Computed properties of BaCaZr2O6 (Pm)

BaCaZr2O6 was modelled from BaCaTi2O6 (Pm; itself made from BaTiO3 by substitution) by replacing Ti by Zr.

How was it computed?
The geometry is from PBEsol (VASP, 520 eV cutoff) under symmetry constraints.

Computing times, on virtual CPUs of a shared server
Method | k-points | One run
PBEsol (VASP) | 7×5×5 | 3.5 min on 4 CPUs
One run is the wall time to compute the 10-atom cell from scratch, at fixed geometry with those k-points, plus any analysis of its bands, orbitals and charges, which differs between methods.

A machine-learned potential finds that this structure, once disturbed, distorts and gains at least 21 meV per atom.

Where are the atoms?
data_BaCaZr2O6
_symmetry_space_group_name_H-M 'Pm'
_symmetry_Int_Tables_number 6
_cell_length_a 4.206
_cell_length_b 5.856
_cell_length_c 5.852
_cell_angle_alpha 90
_cell_angle_beta 90.75
_cell_angle_gamma 90
loop_
_atom_site_label
_atom_site_fract_x
_atom_site_fract_y
_atom_site_fract_z
O1 0.4513 0.2448 0.2518
O2 0.9834 0 0.5313
O3 0.4577 0.2475 0.7592
O4 0.9832 0.5 0.005
Ca1 0.141 0 0.9832
Zr1 0.506 0 0.5035
Zr2 0.5057 0.5 0.0061
Ba1 0.0049 0.5 0.5067

Ca has 5 O at 2.37 to 2.72 Å; Zr has 6 O at 2.01 to 2.21 Å.

What does the calculation predict?
Band gap (eV): PBEsol gives 3.07
Formation energy (eV/atom): PBEsol gives −3.336
Volume per atom (Å³): PBEsol gives 14.41
Harmonic-mean electron mass (m_e): PBEsol gives 0.570

In PBEsol the gap is indirect; the valence edge is mainly O p; the conduction edge is mainly Zr d.

What is known of its stability?
The machine-learned potential MACE-MPA-0 relaxes the crystal into a higher symmetry, or very nearly so.